Ir4Cd3Si (I4/mmm)

Ir4Cd3Si was modelled from Ir4Zn3Si (I4/mmm) by replacing Zn by Cd.

The DFT code relaxed the cell in r2SCAN, with the DFT code's soft PAW datasets, plane waves to 500 eV, Gaussian smearing of 0.1 eV. A copy was also relaxed with the hybrid HSE06, PBEsol and the machine-learned potential PET-MAD-S 1.6.

Computing times, on virtual CPUs of a shared AMD EPYC server
Method | k-points | One run
r2SCAN | 9×9×9 | 64 s on 1 CPU
PBEsol | 9×9×9 | 53 s on 1 CPU
r2SCAN+SOC | 9×9×9 | 2.7 min on 2 CPUs
HSE06 | 7×7×7 | 37 s on 8 CPUs
PET-MAD-S 1.6 | n/a | under 1 s on 1 CPU
One run is the wall time to compute the 8-atom cell from scratch, at fixed geometry with those k-points, plus any analysis of its bands, orbitals and charges, which differs between methods.

HSE06 tends to make a metal's bands too wide and its moments too large, so a GGA is often nearer to measurement. The density of states is a broadened average over interpolated bands, and can be 20% or more from the value at the Fermi level itself.

The crystal is tetragonal (I4/mmm). Its primitive cell in JSON:
{"lattice_angstrom": [[0.0, -4.3732, 0.0], [-4.3732, 0.0, 0.0], [2.1866, -2.1866, -6.5085]], "species": ["Si", "Cd", "Cd", "Cd", "Ir", "Ir", "Ir", "Ir"], "fractional": [[0.5, 0.5, 0.0], [0.0, 0.0, 0.0], [0.2485, 0.7515, 0.5029], [0.7515, 0.2485, 0.4971], [0.6126, 0.8874, 0.7748], [0.3874, 0.1126, 0.2252], [0.1126, 0.3874, 0.7748], [0.8874, 0.6126, 0.2252]]}

At 0 K, PBEsol finds no imaginary vibration at the zone centre. In r2SCAN it is unstable against its elements.

Property | r2SCAN | HSE06 | PBEsol | PET-MAD-S 1.6
Formation energy (eV/atom) | 0.051 | −0.013 | 0.078 | 0.065
Volume per atom (Å³) | 15.56 | 15.48 | 15.33 | 15.61
Bulk modulus (GPa) | 199 | 201 | 207 | 181
Density of states at E_F (states/eV per atom) | 0.32 | 0.23 | 0.37 | n/a
Shear modulus (GPa) | 49 | 57 | 49 | 48
Debye temperature from elasticity (K) | 243 | 261 | 243 | 239
Highest phonon at Γ (cm⁻¹) | n/a | 264 | 264 | 259

It has no band gap in r2SCAN, and the states at the Fermi level are mainly Ir d. It has none in HSE06 either.